Relaxed structures: Ba2Sc2O5

In Ba2Sc2O5, every Sc atom was replaced by Al or La. Each began in the structure of Ba2Sc2O5, and the atoms and the lattice relaxed within its symmetry.

Ba2Sc2O5 (P4/mmm), relaxed in LDA (GPAW):
{"group": "P4/mmm", "cell": {"a": 4.082, "c": 8.078}, "sites": [["Ba", "1a", 0, 0, 0], ["Ba", "1b", 0, 0, 0.5], ["O", "1c", 0.5, 0.5, 0], ["O", "4i", 0, 0.5, 0.2791], ["Sc", "2h", 0.5, 0.5, 0.2394]]}

Ba2Al2O5 (P4/mmm), unstable to distortion according to a learned potential, relaxed in LDA (GPAW):
{"group": "P4/mmm", "cell": {"a": 3.807, "c": 8.042}, "sites": [["Al", "2h", 0.5, 0.5, 0.2233], ["Ba", "1a", 0, 0, 0], ["Ba", "1b", 0, 0, 0.5], ["O", "1c", 0.5, 0.5, 0], ["O", "4i", 0, 0.5, 0.2649]]}

Ba2La2O5 (P4/mmm), unstable to distortion according to a learned potential, relaxed in LDA (GPAW):
{"group": "P4/mmm", "cell": {"a": 4.555, "c": 8.49}, "sites": [["Ba", "1a", 0, 0, 0], ["Ba", "1b", 0, 0, 0.5], ["La", "2h", 0.5, 0.5, 0.2624], ["O", "1c", 0.5, 0.5, 0], ["O", "4i", 0, 0.5, 0.3055]]}

Ba2Al2O5 (P4/mmm), held on the lattice of Ba2Sc2O5, relaxed in HSE06 (VASP):
{"group": "P4/mmm", "cell": {"a": 4.139, "c": 8.231}, "sites": [["Al", "2h", 0.5, 0.5, 0.2162], ["Ba", "1a", 0, 0, 0], ["Ba", "1b", 0, 0, 0.5], ["O", "1c", 0.5, 0.5, 0], ["O", "4i", 0, 0.5, 0.2608]]}

Ba2Al2O5 (P4/mmm), held on the lattice of Ba2Sc2O5, relaxed in PBEsol (VASP):
{"group": "P4/mmm", "cell": {"a": 4.122, "c": 8.144}, "sites": [["Al", "2h", 0.5, 0.5, 0.2194], ["Ba", "1a", 0, 0, 0], ["Ba", "1b", 0, 0, 0.5], ["O", "1c", 0.5, 0.5, 0], ["O", "4i", 0, 0.5, 0.2623]]}

Ba2Al2O5 (P4/mmm), held on the lattice of Ba2Sc2O5, relaxed in r2SCAN (VASP):
{"group": "P4/mmm", "cell": {"a": 4.152, "c": 8.229}, "sites": [["Al", "2h", 0.5, 0.5, 0.2166], ["Ba", "1a", 0, 0, 0], ["Ba", "1b", 0, 0, 0.5], ["O", "1c", 0.5, 0.5, 0], ["O", "4i", 0, 0.5, 0.2601]]}

Ba2Al2O5 (P4/mmm), held on the lattice of Ba2Sc2O5, relaxed in LDA (GPAW):
{"group": "P4/mmm", "cell": {"a": 4.082, "c": 8.077}, "sites": [["Al", "2h", 0.5, 0.5, 0.2202], ["Ba", "1a", 0, 0, 0], ["Ba", "1b", 0, 0, 0.5], ["O", "1c", 0.5, 0.5, 0], ["O", "4i", 0, 0.5, 0.2623]]}
